Crystal record: WCo6 (I4/mmm)

WCo6 was derived from WMo6 (Fmmm; itself made from Mo by substitution) by replacing Mo by Co.

PBEsol: plane-wave DFT (VASP), gave the structure
PET-OMat-S: machine-learned potential, relaxed for itself

Computing times, on virtual CPUs of a shared server
Method | k-points | One run
PBEsol (VASP) | 14×14×14 | 2.4 min on 12 CPUs
PET-OMat-S | n/a | under 1 s on 1 CPU
One run is the wall time to compute the 7-atom cell from scratch, at fixed geometry with those k-points, plus any analysis of its bands, orbitals and charges, which differs between methods.

The cell's proportions changed by 51% as it relaxed. The density of states is a broadened average over interpolated bands, and can be 20% or more from the value at the Fermi level itself. Bulk WCo6 was computed with parallel spins. At its relaxed geometry under PBEsol, the lower of two antiparallel starts ends within 15 meV per magnetic atom, so the true order is left open.

Formation energy (eV/atom): PBEsol gives 0.088, PET-OMat-S gives 0.085
Spin moment per atom (μB): PBEsol gives 1.23
Volume per atom (Å³): PBEsol gives 11.14, PET-OMat-S gives 11.61
Bulk modulus (GPa): PET-OMat-S gives 208
Density of states at E_F (states/eV per atom): PBEsol gives 1.18

It has no band gap in PBEsol, and the states at the Fermi level are mainly Co d.

At 0 K, PET-OMat-S finds no imaginary vibration at the zone centre. In PBEsol it is unstable against its elements.

The crystal is tetragonal (I4/mmm). Its primitive cell in extended XYZ format, in Å:
7
Lattice="0.1817 -1.8014 1.8105 -0.1817 1.8014 1.8105 -11.6537 -2.995 0" pbc="T T T"
Co -3.482 -0.351 1.811
Co -1.72 -1.993 1.811
Co -9.933 -1.002 1.811
Co -8.171 -2.644 1.811
Co -6.721 -0.678 1.811
Co -4.933 -2.317 1.811
W 0 0 1.811